Relaxed structures: In5Ga2Sb7

In In5Ga2Sb7, one Sb atom in 14 (site 3 of 4) was replaced by Si, S or Bi. All runs used one cell of 28 atoms, in which the atoms and the lattice relaxed.

In5Ga2Sb7 (I-4m2), relaxed in r2SCAN (our DFT code):
{"group": "I-4m2", "cell": {"a": 4.547, "c": 45.184}, "sites": [["Ga", "4e", 0, 0, 0.4305], ["In", "2a", 0, 0, 0], ["In", "4e", 0, 0, 0.1391], ["In", "4e", 0, 0, 0.287], ["Sb", "2d", 0, 0.5, 0.75], ["Sb", "4f", 0, 0.5, 0.0371], ["Sb", "4f", 0, 0.5, 0.176], ["Sb", "4f", 0, 0.5, 0.6019]]}

In5Ga2Sb7 (I-4m2), relaxed in PBEsol (our DFT code):
{"group": "I-4m2", "cell": {"a": 4.526, "c": 44.905}, "sites": [["Ga", "4e", 0, 0, 0.0695], ["In", "2b", 0, 0, 0.5], ["In", "4e", 0, 0, 0.213], ["In", "4e", 0, 0, 0.3609], ["Sb", "2c", 0, 0.5, 0.25], ["Sb", "4f", 0, 0.5, 0.1019], ["Sb", "4f", 0, 0.5, 0.5371], ["Sb", "4f", 0, 0.5, 0.676]]}

In5Ga2Sb7 (I-4m2), relaxed in HSE06 (our DFT code):
{"group": "I-4m2", "cell": {"a": 4.542, "c": 45.086}, "sites": [["Ga", "4e", 0, 0, 0.4304], ["In", "2a", 0, 0, 0], ["In", "4e", 0, 0, 0.1392], ["In", "4e", 0, 0, 0.2869], ["Sb", "2d", 0, 0.5, 0.75], ["Sb", "4f", 0, 0.5, 0.0371], ["Sb", "4f", 0, 0.5, 0.1761], ["Sb", "4f", 0, 0.5, 0.6021]]}

In5Ga2Sb7 (I-4m2), relaxed in PBEsol0 (our DFT code):
{"group": "I-4m2", "cell": {"a": 4.487, "c": 44.581}, "sites": [["Ga", "4e", 0, 0, 0.0696], ["In", "2b", 0, 0, 0.5], ["In", "4e", 0, 0, 0.2131], ["In", "4e", 0, 0, 0.3608], ["Sb", "2c", 0, 0.5, 0.25], ["Sb", "4f", 0, 0.5, 0.1021], ["Sb", "4f", 0, 0.5, 0.5371], ["Sb", "4f", 0, 0.5, 0.6761]]}

In5Ga2Sb7 (I-4m2), relaxed in LDA (CP2K):
{"group": "I-4m2", "cell": {"a": 4.486, "c": 44.529}, "sites": [["Ga", "4e", 0, 0, 0.0695], ["In", "2b", 0, 0, 0.5], ["In", "4e", 0, 0, 0.213], ["In", "4e", 0, 0, 0.3609], ["Sb", "2c", 0, 0.5, 0.25], ["Sb", "4f", 0, 0.5, 0.102], ["Sb", "4f", 0, 0.5, 0.5371], ["Sb", "4f", 0, 0.5, 0.6761]]}

Si substituting for Sb (site 3 of 4) in In5Ga2Sb7 (I-4m2), 1 in 14, relaxed in r2SCAN (our DFT code):
28
Lattice="-4.501 4.5035 0 -4.5014 -4.5039 0 2.2507 2.252 22.587" pbc="T T T"
Sb -6.752 0 1.66
Sb -2.251 0 1.654
Ga -4.498 -0.003 3.135
Ga -0.004 0.003 3.135
Sb -4.501 -2.252 4.616
Sb -4.501 2.252 4.61
In -6.75 2.236 6.315
In -2.252 2.268 6.315
Sb -6.752 0 8.022
Sb -2.251 0 7.978
In -4.476 -0.001 9.706
In -0.026 0.001 9.706
Sb -4.501 2.252 11.389
Sb 0 2.252 11.39
In -6.751 2.105 13.119
In -2.251 2.399 13.119
Sb -2.251 0 14.642
Si -2.25 4.504 14.646
In -4.645 0 16.165
In -4.357 4.503 16.165
Sb -4.501 2.252 17.896
Sb 0 2.252 17.896
Ga -2.251 -2.232 19.365
Ga -2.25 2.232 19.365
Sb -2.25 4.504 20.835
Sb -2.251 0 20.87
In -4.489 4.501 22.546
In -0.011 4.506 22.546

Si substituting for Sb (site 3 of 4) in In5Ga2Sb7 (I-4m2), 1 in 14, relaxed in PBEsol (our DFT code):
28
Lattice="-4.4804 4.4826 0 -4.4799 -4.482 0 2.2399 2.241 22.4553" pbc="T T T"
Sb -2.24 0 1.642
Sb -6.72 0 1.65
Ga -4.476 -0.003 3.117
Ga -0.004 0.003 3.117
Sb -4.48 -2.241 4.591
Sb -4.48 2.241 4.584
In -6.718 2.223 6.28
In -2.242 2.259 6.28
Sb -2.24 0 7.931
Sb -6.72 0 7.982
In -4.453 0 9.651
In -0.027 0.001 9.651
Sb -4.48 2.241 11.327
Sb 0 2.241 11.328
In -6.72 2.096 13.044
In -2.241 2.387 13.044
Sb -2.24 0 14.556
Si -2.24 4.482 14.561
In -4.622 0.001 16.069
In -4.339 4.482 16.069
Sb -4.48 2.241 17.787
Sb 0 2.241 17.786
Ga -2.241 -2.22 19.25
Ga -2.24 2.221 19.25
Sb -2.24 0 20.748
Sb -2.24 4.482 20.709
In -4.467 4.48 22.413
In -0.014 4.485 22.413

Si substituting for Sb (site 3 of 4) in In5Ga2Sb7 (I-4m2), 1 in 14, relaxed in HSE06 (our DFT code):
28
Lattice="-4.4924 4.5008 0 -4.4929 -4.5013 0 2.2465 2.2506 22.6128" pbc="T T T"
Sb -6.739 0 1.661
Sb -2.246 0 1.656
Ga -4.49 -0.003 3.142
Ga -0.003 0.003 3.142
Sb -4.493 -2.251 4.627
Sb -4.493 2.25 4.622
In -6.737 2.236 6.325
In -2.248 2.264 6.325
Sb -6.739 0 8.027
Sb -2.246 0 7.988
In -4.469 -0.001 9.713
In -0.023 0 9.713
Sb -4.493 2.25 11.393
Sb 0 2.251 11.394
In -6.739 2.107 13.128
In -2.246 2.394 13.128
Sb -2.246 0 14.652
Si -2.246 4.501 14.656
In -4.633 0 16.186
In -4.352 4.501 16.186
Sb -4.493 2.25 17.914
Sb 0 2.251 17.913
Ga -2.247 -2.231 19.392
Ga -2.246 2.231 19.392
Sb -2.246 0 20.899
Sb -2.246 4.501 20.866
In -4.481 4.499 22.576
In -0.011 4.503 22.576

Si substituting for Sb (site 3 of 4) in In5Ga2Sb7 (I-4m2), 1 in 14, relaxed in LDA (CP2K):
28
Lattice="-4.442 4.4434 0 -4.442 -4.4434 0 2.221 2.2217 22.264" pbc="T T T"
Sb -6.663 0 1.636
Sb -2.221 0 1.627
Ga -4.437 -0.004 3.091
Ga -0.005 0.004 3.091
Sb -4.442 2.222 4.547
Sb -4.442 -2.222 4.554
In -6.661 2.204 6.227
In -2.223 2.239 6.227
Sb -6.663 0 7.913
Sb -2.221 0 7.865
In -4.415 -0.001 9.568
In -0.027 0.001 9.568
Sb -4.442 2.222 11.23
Sb 0 2.222 11.231
In -6.663 2.08 12.93
In -2.221 2.364 12.93
Sb -2.221 0 14.431
Si -2.221 4.443 14.436
In -4.58 0.001 15.933
In -4.304 4.443 15.933
Sb -4.442 2.222 17.635
Sb 0 2.222 17.633
Ga -2.222 -2.201 19.086
Ga -2.22 2.201 19.086
Sb -2.221 4.443 20.534
Sb -2.221 0 20.573
In -4.429 4.44 22.222
In -0.013 4.447 22.222

S substituting for Sb (site 3 of 4) in In5Ga2Sb7 (I-4m2), 1 in 14, relaxed in r2SCAN (our DFT code):
28
Lattice="-4.5421 4.5323 0 -4.5418 -4.5319 0 2.2709 2.266 22.4564" pbc="T T T"
Sb -2.271 0 1.647
Sb -6.813 0 1.658
Ga -4.536 -0.005 3.117
Ga -0.006 0.005 3.117
Sb -4.542 -2.266 4.595
Sb -4.542 2.266 4.586
In -6.81 2.243 6.269
In -2.274 2.29 6.269
Sb -2.271 0 7.92
Sb -6.813 0 7.991
In -4.502 -0.001 9.624
In -0.04 0.001 9.624
Sb -4.542 2.266 11.321
Sb 0 2.266 11.322
In -6.813 2.179 12.985
In -2.271 2.353 12.985
Sb -2.271 0 14.559
S -2.271 4.532 14.552
In -4.633 0 16.125
In -4.451 4.532 16.125
Sb -4.542 2.266 17.795
Sb 0 2.266 17.794
Ga -2.272 -2.231 19.272
Ga -2.27 2.231 19.272
Sb -2.271 4.532 20.708
Sb -2.271 0 20.768
In -4.524 4.529 22.424
In -0.019 4.536 22.424

S substituting for Sb (site 3 of 4) in In5Ga2Sb7 (I-4m2), 1 in 14, relaxed in PBEsol (our DFT code):
28
Lattice="-4.5197 4.5103 0 -4.5199 -4.5105 0 2.2599 2.2552 22.3182" pbc="T T T"
Sb -2.26 0 1.633
Sb -6.78 0 1.651
Ga -4.511 -0.008 3.099
Ga -0.009 0.008 3.099
Sb -4.52 -2.255 4.571
Sb -4.52 2.255 4.555
In -6.774 2.223 6.232
In -2.265 2.287 6.232
Sb -2.26 0 7.861
Sb -6.78 0 7.956
In -4.47 -0.002 9.567
In -0.05 0.002 9.567
Sb -4.52 2.255 11.251
Sb 0 2.255 11.255
In -6.779 2.165 12.907
In -2.261 2.346 12.907
Sb -2.26 0 14.471
S -2.26 4.51 14.46
In -4.618 0.001 16.021
In -4.422 4.509 16.021
Sb -4.52 2.255 17.685
Sb 0 2.255 17.682
Ga -2.262 -2.213 19.151
Ga -2.258 2.212 19.151
Sb -2.26 0 20.649
Sb -2.26 4.51 20.568
In -4.494 4.504 22.285
In -0.026 4.516 22.285

S substituting for Sb (site 3 of 4) in In5Ga2Sb7 (I-4m2), 1 in 14, relaxed in HSE06 (our DFT code):
28
Lattice="-4.5371 4.5296 0 -4.5368 -4.5292 0 2.2684 2.2646 22.4552" pbc="T T T"
Sb -2.268 0 1.648
Sb -6.805 0 1.655
Ga -4.532 -0.004 3.122
Ga -0.005 0.004 3.122
Sb -4.537 -2.265 4.604
Sb -4.537 2.265 4.597
In -6.803 2.246 6.276
In -2.271 2.284 6.276
Sb -2.268 0 7.93
Sb -6.805 0 7.989
In -4.502 0 9.625
In -0.035 0 9.625
Sb -4.537 2.265 11.318
Sb 0 2.265 11.318
In -6.805 2.183 12.98
In -2.269 2.347 12.98
S -2.269 4.529 14.538
Sb -2.268 0 14.557
In -4.628 0 16.117
In -4.446 4.53 16.117
Sb -4.537 2.265 17.784
Sb 0 2.265 17.784
Ga -2.269 -2.232 19.268
Ga -2.268 2.232 19.268
Sb -2.269 4.529 20.714
Sb -2.268 0 20.765
In -4.521 4.527 22.424
In -0.016 4.532 22.424

S substituting for Sb (site 3 of 4) in In5Ga2Sb7 (I-4m2), 1 in 14, relaxed in LDA (CP2K):
28
Lattice="-4.4795 4.4699 0 -4.4794 -4.4698 0 2.2397 2.2349 22.1271" pbc="T T T"
Sb -6.719 0 1.635
Sb -2.24 0 1.618
Ga -4.47 -0.008 3.072
Ga -0.009 0.008 3.072
Sb -4.479 -2.235 4.533
Sb -4.479 2.235 4.518
In -6.714 2.206 6.181
In -2.245 2.264 6.181
Sb -2.24 0 7.799
Sb -6.719 0 7.884
In -4.434 -0.002 9.487
In -0.046 0.002 9.487
Sb -4.479 2.235 11.155
Sb 0 2.235 11.158
In -6.718 2.146 12.796
In -2.241 2.324 12.796
Sb -2.24 0 14.346
S -2.24 4.47 14.337
In -4.575 0 15.883
In -4.384 4.469 15.883
Sb -4.479 2.235 17.531
Sb 0 2.235 17.529
Ga -2.241 -2.195 18.985
Ga -2.239 2.195 18.985
Sb -2.24 4.47 20.396
Sb -2.24 0 20.469
In -4.457 4.464 22.093
In -0.023 4.475 22.093

Bi substituting for Sb (site 3 of 4) in In5Ga2Sb7 (I-4m2), 1 in 14, relaxed in r2SCAN (our DFT code):
28
Lattice="-4.5566 4.5557 0 -4.5566 -4.5557 0 2.2783 2.2778 22.6477" pbc="T T T"
In -6.829 -2.279 0.014
In -2.285 -2.277 0.014
Sb -6.835 0 1.687
Sb -2.278 0 1.691
Ga -4.559 0.002 3.149
Ga -4.554 4.554 3.149
Sb -4.557 -2.278 4.608
Sb -4.557 2.278 4.611
In -2.279 -2.269 6.285
In -2.277 2.269 6.285
Sb -6.835 0 7.939
Sb -2.278 0 7.965
In -4.57 0 9.62
In -4.543 4.555 9.62
Sb -4.557 -2.278 11.29
Sb -4.557 2.278 11.291
In -2.278 -2.241 12.959
In -2.278 2.241 12.959
Sb -2.278 0 14.676
Bi -2.278 4.556 14.674
In -4.522 0 16.388
In -0.035 0 16.388
Sb -4.557 2.278 18.065
Sb 0 2.278 18.065
Ga -6.835 2.267 19.527
Ga -2.279 2.288 19.527
Sb -2.278 0 20.978
Sb -2.278 4.556 20.998

Bi substituting for Sb (site 3 of 4) in In5Ga2Sb7 (I-4m2), 1 in 14, relaxed in PBEsol (our DFT code):
28
Lattice="-4.5354 4.5346 0 -4.5353 -4.5346 0 2.2677 2.2673 22.509" pbc="T T T"
In -6.795 -2.269 0.014
In -2.275 -2.265 0.014
Sb -6.803 0 1.675
Sb -2.268 0 1.681
Ga -4.538 0.002 3.13
Ga -4.532 4.532 3.13
Sb -4.535 -2.267 4.58
Sb -4.535 2.267 4.585
In -2.269 -2.257 6.247
In -2.266 2.257 6.247
Sb -6.803 0 7.888
Sb -2.268 0 7.919
In -4.551 0 9.56
In -4.52 4.534 9.56
Sb -4.535 -2.267 11.22
Sb -4.535 2.267 11.221
In -2.268 -2.229 12.878
In -2.267 2.229 12.878
Sb -2.268 0 14.586
Bi -2.268 4.535 14.583
In -4.499 0 16.288
In -0.036 0 16.288
Sb -4.535 2.267 17.954
Sb 0 2.267 17.955
Ga -6.802 2.256 19.408
Ga -2.268 2.279 19.408
Sb -2.268 0 20.848
Sb -2.268 4.535 20.872

Bi substituting for Sb (site 3 of 4) in In5Ga2Sb7 (I-4m2), 1 in 14, relaxed in HSE06 (our DFT code):
28
Lattice="-4.5505 4.5456 0 -4.5504 -4.5455 0 2.2752 2.2728 22.5412" pbc="T T T"
In -6.819 -2.274 0.012
In -2.281 -2.271 0.012
Sb -6.826 0 1.676
Sb -2.275 0 1.68
Ga -4.553 0.002 3.138
Ga -4.548 4.544 3.138
Sb -4.55 -2.273 4.6
Sb -4.55 2.273 4.604
In -2.276 -2.265 6.265
In -2.274 2.265 6.265
Sb -6.826 0 7.911
Sb -2.275 0 7.936
In -4.563 0 9.58
In -4.538 4.545 9.58
Sb -4.55 -2.273 11.24
Sb -4.55 2.273 11.24
In -2.275 -2.236 12.896
In -2.275 2.236 12.896
Sb -2.275 0 14.602
Bi -2.275 4.546 14.599
In -4.517 0 16.298
In -0.034 0 16.298
Sb -4.55 2.273 17.966
Sb 0 2.273 17.967
Ga -6.825 2.262 19.427
Ga -2.276 2.283 19.427
Sb -2.275 0 20.882
Sb -2.275 4.546 20.902

Bi substituting for Sb (site 3 of 4) in In5Ga2Sb7 (I-4m2), 1 in 14, relaxed in PBEsol0 (our DFT code):
28
Lattice="-4.4949 4.4957 0 -4.4949 -4.4957 0 2.2475 2.2478 22.3405" pbc="T T T"
In -6.736 -2.249 0.013
In -2.253 -2.247 0.013
Sb -6.742 0 1.662
Sb -2.247 0 1.665
Ga -4.497 0.002 3.109
Ga -4.493 4.494 3.109
Sb -4.495 -2.248 4.553
Sb -4.495 2.248 4.556
In -2.248 -2.24 6.206
In -2.247 2.24 6.206
Sb -6.742 0 7.837
Sb -2.247 0 7.861
In -4.507 0 9.494
In -4.482 4.495 9.494
Sb -4.495 -2.248 11.139
Sb -4.495 2.248 11.139
In -2.248 -2.212 12.784
In -2.247 2.212 12.784
Sb -2.247 0 14.473
Bi -2.247 4.496 14.47
In -4.462 0 16.158
In -0.033 0 16.158
Sb -4.495 2.248 17.81
Sb 0 2.248 17.811
Ga -6.742 2.238 19.258
Ga -2.248 2.258 19.258
Sb -2.247 0 20.694
Sb -2.247 4.496 20.713

Bi substituting for Sb (site 3 of 4) in In5Ga2Sb7 (I-4m2), 1 in 14, relaxed in LDA (CP2K):
28
Lattice="-4.4948 4.4943 0 -4.495 -4.4945 0 2.2475 2.2472 22.306" pbc="T T T"
In -6.735 -2.249 0.013
In -2.255 -2.245 0.013
Sb -6.742 0 1.659
Sb -2.247 0 1.665
Ga -4.498 0.002 3.102
Ga -4.492 4.492 3.102
Sb -4.495 -2.247 4.541
Sb -4.495 2.247 4.545
In -2.249 -2.238 6.193
In -2.246 2.238 6.193
Sb -6.742 0 7.821
Sb -2.247 0 7.848
In -4.508 0 9.477
In -4.481 4.494 9.477
Sb -4.495 -2.247 11.122
Sb -4.495 2.247 11.123
In -2.248 -2.212 12.765
In -2.247 2.212 12.765
Sb -2.247 0 14.452
Bi -2.247 4.494 14.451
In -4.461 0 16.136
In -0.034 0 16.136
Sb -4.495 2.247 17.787
Sb 0 2.247 17.788
Ga -6.742 2.235 19.23
Ga -2.248 2.259 19.23
Sb -2.247 0 20.66
Sb -2.247 4.494 20.682
